Relaxed structures from a DFT study of interstitial Cl in GeO2 (P42/mnm)

They can include metastable forms and reference structures, such as a clean host or a free molecule. Learned potentials proposed many of the starting structures, and made any amorphous part.

A periodic cell (ClGe32O64, net moment 1 μB), relaxed in HSE06:
97
Lattice="0 8.8233 -5.7402 8.8233 0 -5.7402 -8.8233 0 -5.7402" pbc="T T T"
O 0.767 7.872 -15.796
O -1.35 7.444 -14.351
Ge -0.013 8.793 -14.355
O -3.505 7.924 -12.985
O 0.886 3.631 -12.934
O -0.854 5.274 -12.926
Ge -2.184 6.574 -12.926
Ge 2.232 6.609 -12.923
O 5.286 7.935 -12.873
O 0.87 7.963 -12.925
O 1.038 1.585 -11.575
Ge -4.213 8.761 -11.582
O 3.047 3.039 -11.466
O -1.342 3.073 -11.468
Ge -0.017 4.442 -11.505
O -3.057 5.739 -11.487
O 1.349 5.77 -11.485
O -5.636 7.17 -11.545
O -1.356 7.46 -11.488
O 3.074 7.45 -11.478
Ge 0.014 8.805 -11.48
O 3.558 5.238 -10.055
Ge -6.592 6.514 -10.066
Ge 2.216 6.604 -10.052
O -3.536 7.957 -10.051
O -0.873 0.834 -10.026
Ge -2.207 2.187 -10.033
Ge 2.094 2.404 -10.01
O -3.546 3.532 -10.042
O 5.3 3.547 -10.031
O 0.797 3.639 -10.037
O -5.265 5.186 -10.029
O -0.872 5.272 -10.047
Ge -2.2 6.591 -10.047
Ge 6.626 6.597 -10.049
O 0.864 7.946 -10.044
O 5.268 7.958 -10.047
O 4.122 1.381 -9.521
O -3.05 1.337 -8.605
O 1.318 1.385 -8.598
O -5.766 3.029 -8.596
O -1.352 3.061 -8.609
O 2.923 3.203 -8.567
Ge -8.807 4.414 -8.621
Ge -4.407 4.37 -8.6
Ge -0.038 4.434 -8.58
Ge 4.426 4.388 -8.612
O 5.772 5.737 -8.619
O -7.46 5.757 -8.616
O -3.071 5.751 -8.607
O 1.332 5.75 -8.615
O -5.716 7.433 -8.611
O -1.345 7.442 -8.607
O 3.072 7.429 -8.623
Ge 0.009 8.793 -8.604
Ge 4.393 8.812 -8.645
Ge -4.312 8.79 -8.526
O -5.231 0.82 -7.233
O -0.85 0.831 -7.175
Ge -6.665 2.195 -7.174
Ge -2.181 2.193 -7.181
Ge 2.206 2.19 -7.161
O -3.553 3.528 -7.161
O 0.81 3.535 -7.166
O 5.275 3.506 -7.185
O -5.261 5.232 -7.167
O 3.579 5.205 -7.197
O -0.882 5.253 -7.161
Ge 2.208 6.546 -7.192
Ge -2.201 6.591 -7.168
O 0.898 7.964 -7.152
O 3.566 0.834 -7.113
Ge 6.682 2.205 -7.148
O 1.325 5.701 -5.751
Ge 4.414 0.004 -5.717
Ge 8.793 0 -5.745
O -3.019 1.327 -5.746
O 1.348 1.34 -5.735
O 5.789 1.339 -5.724
O -1.355 3.036 -5.725
O 3.058 3.045 -5.735
Ge -4.396 4.395 -5.731
Ge -0.007 4.379 -5.735
Ge 4.424 4.377 -5.75
O -3.061 5.74 -5.735
O -1.363 7.45 -5.743
Cl -6.06 0.354 -4.818
O -0.826 0.833 -4.314
O 3.55 0.847 -4.308
Ge -2.168 2.185 -4.262
Ge 2.2 2.197 -4.303
O 0.863 3.544 -4.303
O -0.852 5.248 -4.307
O 1.342 1.34 -2.876
O -1.3 3.078 -2.856
O -2.82 1.261 -2.786
O -0.867 0.787 -1.438

A periodic cell (ClGe32O64, charge -1), relaxed in r2SCAN:
97
Lattice="0 8.8233 -5.7402 8.8233 0 -5.7402 -8.8233 0 -5.7402" pbc="T T T"
O 0.612 7.782 -15.765
Ge -0.004 4.47 -14.365
Ge -0.027 8.805 -14.352
O -1.42 7.507 -14.328
O 0.896 3.679 -12.957
O -0.871 5.316 -12.918
Ge -2.245 6.633 -12.91
Ge 2.231 6.644 -12.938
O -3.561 8.018 -12.893
O 0.856 7.962 -12.921
O 5.252 7.969 -12.92
O 0.952 1.69 -11.601
O -1.347 3.107 -11.478
Ge 0.015 4.446 -11.495
O -3.074 5.748 -11.485
O 1.359 5.797 -11.494
O 5.738 5.77 -11.49
O -5.537 6.997 -11.549
O -1.363 7.498 -11.485
O 3.077 7.498 -11.492
O 7.419 7.488 -11.5
Ge -2.202 2.212 -10.053
Ge 2.211 2.235 -10.056
O -3.543 3.541 -10.059
O 5.328 3.597 -10.056
O -0.862 5.298 -10.061
O 3.555 5.269 -10.063
Ge -6.584 6.526 -10.076
Ge -2.22 6.625 -10.057
Ge 2.226 6.633 -10.059
O -3.55 7.989 -10.051
O 0.868 7.966 -10.053
O -0.885 0.86 -10.032
O 0.871 3.62 -10.046
O -5.286 5.168 -10.018
Ge 6.596 6.631 -10.045
O 5.255 7.981 -10.044
Ge -4.42 0.026 -8.606
Ge 4.478 0.081 -8.598
O 1.342 1.337 -8.62
O -3.036 1.362 -8.612
O -5.778 3.073 -8.62
O -1.335 3.095 -8.635
O 7.522 3.106 -8.601
O 2.969 3.153 -8.603
Ge -4.405 4.378 -8.611
Ge 0.003 4.438 -8.624
Ge 4.417 4.376 -8.632
O -7.465 5.778 -8.622
O -3.084 5.765 -8.626
O 1.336 5.78 -8.63
O 5.722 5.777 -8.607
O -5.747 7.491 -8.641
O -1.352 7.47 -8.624
O 3.072 7.478 -8.61
Ge 0 8.812 -8.613
O -0.83 0.88 -7.185
O 3.565 0.894 -7.167
O -5.209 0.977 -7.237
Ge -6.679 2.243 -7.199
Ge -2.15 2.242 -7.203
Ge 2.192 2.222 -7.19
Ge 6.677 2.227 -7.159
O 5.285 3.522 -7.19
O -3.535 3.556 -7.177
O 0.826 3.55 -7.186
O 3.531 5.161 -7.235
O -5.266 5.268 -7.186
O -0.886 5.277 -7.196
Ge -2.226 6.622 -7.189
Ge 2.211 6.553 -7.192
O 0.871 7.957 -7.169
Ge 8.771 0.008 -5.75
O -2.928 1.388 -5.769
O 1.35 1.351 -5.751
O -5.769 3.069 -5.766
Ge 4.406 4.404 -5.762
O 1.285 5.726 -5.76
Ge 0.007 0.004 -5.746
Ge 4.416 0.029 -5.742
Ge -4.276 0.174 -5.715
O 5.779 1.354 -5.742
O -1.329 3.091 -5.738
O 3.057 3.062 -5.749
Ge -4.413 4.417 -5.75
Ge -0.023 4.419 -5.749
Cl -6.345 0.122 -5.101
O -0.825 0.873 -4.318
O 3.55 0.877 -4.313
Ge -2.167 2.228 -4.274
Ge 2.195 2.223 -4.314
O 0.85 3.571 -4.311
O -0.892 5.288 -4.309
O -4.739 1.364 -4.089
O 1.33 1.351 -2.889
O -2.849 1.286 -2.811
O -0.894 0.802 -1.453

A periodic cell (ClGe32O64, net moment 1 μB), relaxed in DD-RSH-CAM:
97
Lattice="0 8.8233 -5.7402 8.8233 0 -5.7402 -8.8233 0 -5.7402" pbc="T T T"
O 0.765 7.886 -15.794
O -1.359 7.443 -14.353
Ge -0.02 8.794 -14.354
O -3.51 7.925 -12.977
O 0.871 3.635 -12.934
O -0.852 5.278 -12.927
Ge -2.188 6.575 -12.926
Ge 2.229 6.607 -12.919
O 5.29 7.935 -12.867
O 0.865 7.963 -12.926
O 1.053 1.586 -11.573
Ge -4.202 8.78 -11.582
O 3.034 3.046 -11.47
O -1.347 3.073 -11.469
Ge -0.026 4.452 -11.506
O -3.056 5.737 -11.491
O 1.349 5.771 -11.485
O -5.661 7.172 -11.541
O 3.069 7.446 -11.476
O -1.359 7.457 -11.489
Ge 0.014 8.805 -11.481
Ge 8.792 8.82 -11.485
O 3.56 5.234 -10.054
Ge -6.596 6.508 -10.071
Ge -2.202 6.591 -10.05
O -3.536 7.946 -10.057
O -0.872 0.834 -10.029
Ge -2.209 2.188 -10.033
Ge 2.055 2.41 -10.03
O -3.551 3.534 -10.042
O 5.297 3.549 -10.034
O 0.784 3.651 -10.039
O -5.263 5.184 -10.031
O -0.875 5.276 -10.046
Ge 2.213 6.605 -10.05
Ge 6.623 6.595 -10.049
O 0.86 7.949 -10.043
O 5.26 7.963 -10.043
O 4.21 1.352 -9.502
O -3.044 1.341 -8.606
O 1.304 1.392 -8.601
O -5.772 3.032 -8.599
O -1.357 3.061 -8.607
O 2.931 3.162 -8.591
Ge -4.407 4.372 -8.601
Ge -0.041 4.439 -8.581
Ge 4.421 4.382 -8.616
O 5.771 5.741 -8.618
O -7.456 5.758 -8.618
O -3.066 5.754 -8.605
O 1.335 5.753 -8.613
O -5.717 7.418 -8.605
O -1.351 7.441 -8.605
O 3.067 7.426 -8.623
Ge 0.008 8.794 -8.602
Ge 4.391 8.811 -8.638
Ge -4.313 8.753 -8.519
O -5.223 0.821 -7.229
O -0.85 0.827 -7.175
Ge -6.669 2.21 -7.179
Ge -2.18 2.195 -7.181
Ge 2.204 2.183 -7.17
O -3.557 3.531 -7.161
O 0.81 3.545 -7.17
O 5.271 3.512 -7.187
O -5.258 5.23 -7.168
O 3.573 5.191 -7.201
O -0.879 5.25 -7.163
Ge 2.206 6.546 -7.189
Ge -2.197 6.587 -7.165
O 0.888 7.962 -7.153
O 3.567 0.82 -7.115
Ge 6.686 2.209 -7.147
Ge 4.421 4.374 -5.751
O 1.321 5.698 -5.751
Ge 4.412 0.007 -5.714
O -3.004 1.329 -5.748
O 1.352 1.342 -5.739
O 5.791 1.344 -5.722
O -1.354 3.036 -5.726
O 3.054 3.036 -5.742
Ge -4.397 4.396 -5.732
Ge -0.005 4.378 -5.734
O -3.059 5.741 -5.734
O -1.369 7.448 -5.741
Cl -6.038 0.374 -4.795
O -0.817 0.832 -4.313
O 3.554 0.844 -4.305
Ge -2.159 2.188 -4.257
Ge 2.199 2.196 -4.305
O 0.862 3.546 -4.305
O -0.848 5.249 -4.308
O 1.348 1.344 -2.875
O -1.298 3.088 -2.856
Ge 0.014 4.416 -2.884
O -2.789 1.271 -2.778
O -0.85 0.795 -1.432

A periodic cell (ClGe32O64, charge +2, atomic moments summing to 0.9 μB), relaxed in r2SCAN:
97
Lattice="0 8.8233 -5.7402 8.8233 0 -5.7402 -8.8233 0 -5.7402" pbc="T T T"
O 0.706 7.798 -15.785
O 2.999 7.522 -14.361
O -1.431 7.457 -14.335
Ge -0.092 8.7 -14.309
O -0.897 5.289 -12.956
O 0.836 3.546 -12.894
Ge -2.247 6.623 -12.887
Ge 2.204 6.594 -12.917
O -3.595 7.929 -12.92
O 0.786 7.859 -12.879
O 5.227 7.929 -12.91
O -1.343 3.045 -11.471
Ge -4.415 4.41 -11.457
Ge -0.12 4.471 -11.524
O -3.067 5.732 -11.48
O 1.351 5.7 -11.467
O 5.743 5.768 -11.466
O 3.052 7.439 -11.463
O -5.825 7.522 -11.469
O -1.384 7.479 -11.477
O 7.392 7.457 -11.495
Ge -4.394 8.802 -11.489
Ge -0.029 8.811 -11.479
Ge 4.404 8.817 -11.472
O -0.851 0.813 -10.044
Cl 1.691 1.259 -10.046
Ge -2.216 2.18 -10.045
Ge 2.442 3.438 -10.044
O -3.56 3.532 -10.046
O 5.26 3.542 -10.045
O 0.714 3.638 -10.043
O 3.424 5.068 -10.045
O -5.261 5.288 -10.046
O -0.912 5.304 -10.044
Ge -6.636 6.588 -10.045
Ge -2.24 6.624 -10.045
Ge 6.614 6.605 -10.045
Ge 2.123 6.676 -10.044
O -3.574 7.903 -10.045
O 0.803 7.946 -10.044
O 5.245 7.933 -10.045
O -3.048 1.313 -8.616
O -1.343 3.045 -8.619
O -5.771 3.076 -8.638
O 7.464 3.061 -8.607
Ge -4.415 4.41 -8.635
Ge -0.12 4.471 -8.564
O -7.456 5.708 -8.6
O -3.067 5.731 -8.61
O 1.352 5.7 -8.622
O 5.744 5.769 -8.623
O 3.052 7.44 -8.627
O -1.385 7.479 -8.612
Ge -4.395 8.803 -8.602
Ge -0.031 8.811 -8.61
Ge 4.404 8.817 -8.618
O 3.141 3.1 -8.471
Ge 4.556 4.415 -8.524
O 1.321 1.209 -8.342
Ge -6.615 2.201 -7.259
O -0.884 0.819 -7.169
O -5.249 0.871 -7.191
O 3.574 0.87 -7.159
Ge -2.19 2.172 -7.182
Ge 6.633 2.172 -7.169
O -3.514 3.531 -7.229
O 0.836 3.546 -7.194
O -5.229 5.287 -7.186
O 3.595 5.288 -7.165
Ge -2.249 6.622 -7.202
Ge 2.204 6.595 -7.173
O 0.785 7.858 -7.21
Ge 2.209 2.201 -7.092
O 5.309 3.532 -7.122
O -0.897 5.289 -7.132
O -7.501 1.207 -6.009
O -5.683 3.099 -5.878
O -3.04 1.325 -5.755
Ge -4.267 4.414 -5.827
Ge -0.093 8.7 -5.78
O 1.337 1.316 -5.712
O 5.775 1.313 -5.734
O -1.36 3.061 -5.743
O 3.052 3.076 -5.713
Ge 0.001 4.388 -5.73
O 1.367 5.708 -5.749
O -0.864 0.85 -4.305
O 3.548 0.849 -4.305
O -5.026 0.945 -4.306
Ge -2.2 2.176 -4.304
Ge 2.19 2.184 -4.305
O 0.843 3.526 -4.304
O -0.864 5.268 -4.304
O -3.04 1.325 -2.855
O 1.337 1.316 -2.898
Ge 0 4.388 -2.878
O -0.884 0.82 -1.439
